Computed properties of Ba2SrPbSn4O12 (I4/mmm)

Ba2SrPbSn4O12 was built from CaPbZr2O6 (P4/mmm; itself made from PbZrO3 by substitution) by replacing Ca by Ba, then replacing Zr by Sn, then replacing 50% of the Pb by Sr in an ordered pattern.

How was it computed?
VASP relaxed the cell in r2SCAN, with PBE PAW potentials (O, Sr_sv, Sn_d, Ba_sv_GW, Pb_d), a 520 eV cutoff, Gaussian smearing of 0.02 eV. That geometry also served for the hybrid PBE0@PBE (GPAW).

Computing times, on virtual CPUs of a shared server
Method | k-points | One run
r2SCAN (VASP) | 4×4×4 | not given
r2SCAN (GPAW) | 4×4×4 | 27 min on 8 CPUs
mBJ (VASP) | 4×4×4 | not given
PBE0@PBE (GPAW) | 2×2×2 | 6.6 min on 6 CPUs
One run is the wall time to compute the 20-atom cell from scratch, at fixed geometry with those k-points, plus any analysis of its bands, orbitals and charges, which differs between methods.

A machine-learned potential finds that this structure, once disturbed, distorts and gains at least 8 meV per atom. Spin-orbit coupling is left out of the properties listed below, though the crystal holds Pb.

Where are the atoms?
data_Ba2SrPbSn4O12
_symmetry_space_group_name_H-M 'I4/mmm'
_symmetry_Int_Tables_number 139
_cell_length_a 5.806
_cell_length_b 5.806
_cell_length_c 16.411
_cell_angle_alpha 90
_cell_angle_beta 90
_cell_angle_gamma 90
loop_
_atom_site_label
_atom_site_fract_x
_atom_site_fract_y
_atom_site_fract_z
O1 0.2482 0.2482 0.1227
O2 0 0.5 0
O3 0 0.5 0.25
Ba1 0 0 0.2504
Sn1 0 0.5 0.1237
Sr1 0 0 0
Pb1 0 0 0.5

What does the calculation predict?
Property | Method and value
Band gap (eV) | r2SCAN gives 1.88, PBE0@PBE gives 3.55
Formation energy (eV/atom) | r2SCAN gives −2.266
Volume per atom (Å³) | r2SCAN gives 13.83
Harmonic-mean electron mass (m_e) | r2SCAN gives 0.231

In r2SCAN the gap is nearly direct in this ordered cell; the valence edge is mainly O p; the conduction edge is mainly Sn s and O s. PBE in the program Quantum ESPRESSO disagrees on the band gap, giving 0.71 eV. Local-orbital PBE in the program CP2K disagrees on the band gap, giving 0.88 eV.

What is known of its stability?
At 0 K, the machine-learned potential SevenNet-l3i5 finds it unstable, with imaginary vibration at the zone centre (down to 113i cm⁻¹).